Relaxed structures: Al2Cu

In Al2Cu, every Cu atom was replaced by Ti, Ru or Au. Each began in the structure of Al2Cu, and the atoms and the lattice relaxed within its symmetry.

Al2Au (Fm-3m), held on the lattice of Al2Cu, relaxed in PBEsol (VASP):
{"group": "Fm-3m", "cell": {"a": 5.73}, "sites": [["Al", "8c", 0.25, 0.25, 0.25], ["Au", "4b", 0, 0, 0.5]]}
